Mn4SbAs3 (P-6m2)

Mn4SbAs3 was modelled from MnSb (P63/mmc) by replacing 75% of the Sb by As in an ordered pattern. Its cell repeats the parent's along one axis only, so it is a superlattice, whose gap and energy can be far from those of a well-mixed alloy.

Method
We optimised the atoms and lattice with plane-wave PBE in VASP, keeping the symmetry. We then ran r2SCAN (VASP) on the result. For comparison we relaxed it with the machine-learned potential PET-OMat-S.

Computing times, on virtual CPUs of a shared server
Method | k-points | One run
PBE (VASP) | 10×10×3 | 2.8 min on 2 CPUs
r2SCAN (VASP) | 10×10×3 | 9.2 min on 2 CPUs
PET-OMat-S | n/a | under 1 s on 1 CPU
One run is the wall time to compute the 8-atom cell from scratch, at fixed geometry with those k-points, plus any analysis of its bands, orbitals and charges, which differs between methods.

The density of states is a broadened average over interpolated bands, and can be 20% or more from the value at the Fermi level itself. The formation energy's elemental references include antiferromagnetic fcc Mn. Bulk Mn4SbAs3 was computed with parallel spins. At its relaxed geometry under PBE, one antiparallel start ends about 110 meV per magnetic atom higher, and no other order was tried.

Structure
The crystal is hexagonal (P-6m2). Its primitive cell in extended XYZ format, in Å:
8
Lattice="3.7474 0 0 -1.8737 3.2453 0 0 0 11.2214" pbc="T T T"
Mn 0 0 11.045
Mn 0 0 5.643
Mn 0 0 2.981
Mn 0 0 8.384
As 1.874 1.082 4.284
As 1.874 1.082 9.743
As 0 2.164 7.013
Sb 0 2.164 1.403

Properties
Property | PBE | PET-OMat-S | r2SCAN
Formation energy (eV/atom) | −0.171 | −0.177 | n/a
Spin moment per atom (μB) | 1.47 | n/a | 1.72
Volume per atom (Å³) | 17.06 | 17.22 | n/a
Bulk modulus (GPa) | n/a | 51 | n/a
Density of states within 0.4 eV of E_F (states/eV per atom) | 0.69 | n/a | 0.45

It has no band gap in PBE, and the states at the Fermi level are mainly Mn d.

Stability
At 0 K, PET-OMat-S finds no imaginary vibration in a supercell of 32 atoms.